Relaxed structures: YSc4GaN6

One point defect at a time was put into YSc4GaN6: N vacancy (site 1 of 4); N vacancy (site 3 of 4); N vacancy (site 4 of 4). The perfect cell has 24 atoms. Its lattice was held, and the atoms relaxed.

A neutral N vacancy (site 1 of 4) in YSc4GaN6 (P2/m), 24-atom cell, relaxed in r2SCAN (VASP):
23
Lattice="0 6.4144 0 -5.5637 3.2072 -0.0462 0.0654 3.2072 7.8931" pbc="T T T"
Y -5.532 6.412 -0.043
Ga -2.683 4.872 0.071
Ga -2.686 7.941 0.101
N -3.594 6.407 1.226
N -3.635 3.196 1.336
N -0.947 1.607 1.377
N -0.944 4.8 1.38
Sc -1.857 3.204 2.616
Sc -4.588 4.786 2.613
Sc -4.591 8.034 2.616
Sc -1.828 6.409 2.665
N 0.029 3.204 3.939
N -2.759 4.821 3.933
N 0.008 6.413 3.934
N -2.76 8.001 3.934
Sc -0.889 4.74 5.172
Sc -3.724 6.413 5.195
Sc -0.888 8.081 5.171
Sc -3.692 9.62 5.225
N -4.654 8.017 6.387
N -4.659 11.221 6.384
N -1.895 9.629 6.569
Y -5.454 6.41 7.828

A neutral N vacancy (site 1 of 4) in YSc4GaN6 (P2/m), 24-atom cell, relaxed in PBEsol (VASP):
23
Lattice="0 6.3738 0 -5.5218 3.1869 -0.0511 0.0722 3.1869 7.8418" pbc="T T T"
Y -5.492 6.372 -0.044
Ga -2.69 4.817 0.052
Ga -2.688 7.894 0.085
N -3.57 6.362 1.219
N -3.609 3.177 1.327
N -0.93 1.599 1.377
N -0.921 4.767 1.385
Sc -1.837 3.184 2.603
Sc -4.552 4.757 2.587
Sc -1.808 6.368 2.649
Sc -4.555 7.983 2.59
N 0.035 3.184 3.921
N -2.732 4.792 3.905
N 0.013 6.374 3.915
N -2.731 7.951 3.908
Sc -0.873 4.711 5.138
Sc -3.691 6.373 5.15
Sc -0.874 8.032 5.138
Sc -3.657 9.562 5.177
N -4.603 7.966 6.346
N -4.608 11.153 6.343
N -1.869 9.579 6.507
Y -5.423 6.369 7.773

A neutral N vacancy (site 3 of 4) in YSc4GaN6 (P2/m), 24-atom cell, relaxed in r2SCAN (VASP):
{"group": "C2/m", "cell": {"a": 11.128, "b": 6.414, "c": 9.582, "beta": 124.54}, "sites": [["Ga", "4g", 0, 0.2557, 0], ["N", "2c", 0, 0, 0.5], ["N", "4f", 0.25, 0.25, 0.5], ["N", "4i", 0.0074, 0, 0.1649], ["N", "4i", 0.0083, 0.5, 0.1624], ["N", "8j", 0.2407, 0.2519, 0.8184], ["Sc", "4i", 0.2447, 0, 0.329], ["Sc", "4i", 0.2459, 0, 0.6619], ["Sc", "8j", 0.004, 0.2418, 0.33], ["Y", "4i", 0.2471, 0.5, 0.9977]]}

A neutral N vacancy (site 3 of 4) in YSc4GaN6 (P2/m), 24-atom cell, relaxed in PBEsol (VASP):
{"group": "C2/m", "cell": {"a": 11.044, "b": 6.374, "c": 9.508, "beta": 124.44}, "sites": [["Ga", "4g", 0, 0.2551, 0], ["N", "2c", 0, 0, 0.5], ["N", "4f", 0.25, 0.25, 0.5], ["N", "4i", 0.0077, 0, 0.1661], ["N", "4i", 0.0088, 0.5, 0.1636], ["N", "8j", 0.2394, 0.2522, 0.8173], ["Sc", "4i", 0.2451, 0, 0.6608], ["Sc", "4i", 0.2453, 0, 0.3297], ["Sc", "8j", 0.0038, 0.2417, 0.3295], ["Y", "4i", 0.2467, 0.5, 0.9977]]}

A neutral N vacancy (site 4 of 4) in YSc4GaN6 (P2/m), 24-atom cell, relaxed in r2SCAN (VASP):
{"group": "C2/m", "cell": {"a": 11.128, "b": 6.414, "c": 9.582, "beta": 124.54}, "sites": [["Ga", "4i", 0.2317, 0, 0.9798], ["N", "2d", 0, 0.5, 0.5], ["N", "4f", 0.25, 0.25, 0.5], ["N", "4i", 0.0018, 0, 0.1782], ["N", "4i", 0.0155, 0.5, 0.186], ["N", "8j", 0.2418, 0.2476, 0.8357], ["Sc", "4i", 0.2458, 0.5, 0.6623], ["Sc", "4i", 0.2475, 0.5, 0.3327], ["Sc", "8j", 0.0005, 0.2597, 0.3298], ["Y", "4g", 0, 0.251, 0]]}

A neutral N vacancy (site 4 of 4) in YSc4GaN6 (P2/m), 24-atom cell, relaxed in PBEsol (VASP):
{"group": "C2/m", "cell": {"a": 11.044, "b": 6.374, "c": 9.508, "beta": 124.44}, "sites": [["Ga", "4i", 0.2334, 0, 0.9823], ["N", "2d", 0, 0.5, 0.5], ["N", "4f", 0.25, 0.25, 0.5], ["N", "4i", 0.0034, 0, 0.1795], ["N", "4i", 0.0157, 0.5, 0.1865], ["N", "8j", 0.2415, 0.2479, 0.8348], ["Sc", "4i", 0.2461, 0.5, 0.6625], ["Sc", "4i", 0.2473, 0.5, 0.3321], ["Sc", "8j", 0.0011, 0.2595, 0.3306], ["Y", "4g", 0, 0.2505, 0]]}
